Crystal record: TaNbB2 (Amm2)

The starting structure is that of TaB (Cmcm), with half of the Ta replaced by Nb in one ordered arrangement.

We optimised the atoms and lattice with plane-wave PBEsol in GPAW, keeping the symmetry. For comparison we relaxed it with the machine-learned potential PET-OMAD-S.

Computing times, on virtual CPUs of a shared server
Method | k-points | One run
PBEsol (GPAW) | 12×12×12 | 1.7 min on 2 CPUs
PET-OMAD-S | n/a | under 1 s on 1 CPU
One run is the wall time to compute the 4-atom cell from scratch, at fixed geometry with those k-points, plus any analysis of its bands, orbitals and charges, which differs between methods.

The density of states is a broadened average over interpolated bands, and can be 20% or more from the value at the Fermi level itself. The Fermi velocity is from interpolated bands, which at times puts it 10 to 20% too low.

Formation energy (eV/atom): PBEsol gives −0.867, PET-OMAD-S gives −0.861
Volume per atom (Å³): PBEsol gives 11.14, PET-OMAD-S gives 11.17
Bulk modulus (GPa): PBEsol gives 291, PET-OMAD-S gives 247
Density of states at E_F (states/eV per atom): PBEsol gives 0.22
Shear modulus (GPa): PBEsol gives 222, PET-OMAD-S gives 183
Debye temperature from elasticity (K): PBEsol gives 661, PET-OMAD-S gives 601
Highest phonon at Γ (cm⁻¹): PBEsol gives 623, PET-OMAD-S gives 597
Mean Fermi velocity (10⁵ m/s): PBEsol gives 6.1

It has no band gap in PBEsol, and the states at the Fermi level are mainly Nb d and Ta d.

At 0 K, PBEsol finds no imaginary vibration at the zone centre.

data_TaNbB2
_symmetry_space_group_name_H-M 'Amm2'
_symmetry_Int_Tables_number 38
_cell_length_a 3.147
_cell_length_b 3.27
_cell_length_c 8.664
_cell_angle_alpha 90
_cell_angle_beta 90
_cell_angle_gamma 90
loop_
_atom_site_label
_atom_site_fract_x
_atom_site_fract_y
_atom_site_fract_z
B1 0.5 0 0.4407
B2 0 0 0.5594
Nb1 0.5 0 0.1455
Ta1 0 0 0.8544